Computed properties of GaAl2SbP2 (P3m1)

GaAl2SbP2 was modelled from GaAl2NP2 (P3m1; itself made from AlP by substitution) by replacing N by Sb.

VASP relaxed the cell in PBEsol, with PBE PAW potentials (Al, P, Ga_d, Sb), a 520 eV cutoff, Gaussian smearing of 0.02 eV. A copy was also relaxed with the machine-learned potential PET-OMat-S+D3(BJ) and r2SCAN+rVV10 (VASP).

Computing times, on virtual CPUs of a shared server
Method | k-points | One run
PBEsol (VASP) | 8×8×3 | 58 s on 1 CPU
r2SCAN+rVV10 (VASP) | 8×8×3 | 4.9 min on 2 CPUs
PET-OMat-S+D3(BJ) | n/a | 2.3 s on 1 CPU
One run is the wall time to compute the 6-atom cell from scratch, at fixed geometry with those k-points, plus any analysis of its bands, orbitals and charges, which differs between methods.

The formation energy's elemental references include orthorhombic P. The hardness isn't simulated, but is estimated as 0.151 times the shear modulus, by Teter's empirical rule. In tests on known covalent crystals, that was typically within 20% of the measured hardness, and at times 50% off. It leaves out the hardening of real samples by alloying, dopants and other defects.

The crystal is trigonal, P3m1 (No. 156), with a = 4.020 Å, c = 9.889 Å. Its sites are Sb 1c (2/3, 1/3, 0.912); Al 1a (0, 0, 0.023), 1b (1/3, 2/3, 0.334); P 1b (1/3, 2/3, 0.573), 1a (0, 0, 0.262); Ga 1c (2/3, 1/3, 0.646).

Band gap (eV): PBEsol gives 0.00, r2SCAN+rVV10 gives 0.26
Formation energy (eV/atom): PBEsol gives −0.296, PET-OMat-S+D3(BJ) gives −0.288, r2SCAN+rVV10 gives −0.414
Volume per atom (Å³): PBEsol gives 23.07, PET-OMat-S+D3(BJ) gives 22.90, r2SCAN+rVV10 gives 23.02
Bulk modulus (GPa): PBEsol gives 69, PET-OMat-S+D3(BJ) gives 68
Vickers hardness estimate (GPa): PBEsol gives 5.6, PET-OMat-S+D3(BJ) gives 4.9
Shear modulus (GPa): PBEsol gives 37, PET-OMat-S+D3(BJ) gives 33

It has no band gap in PBEsol.

At 0 K, PBEsol finds no imaginary vibration at the zone centre.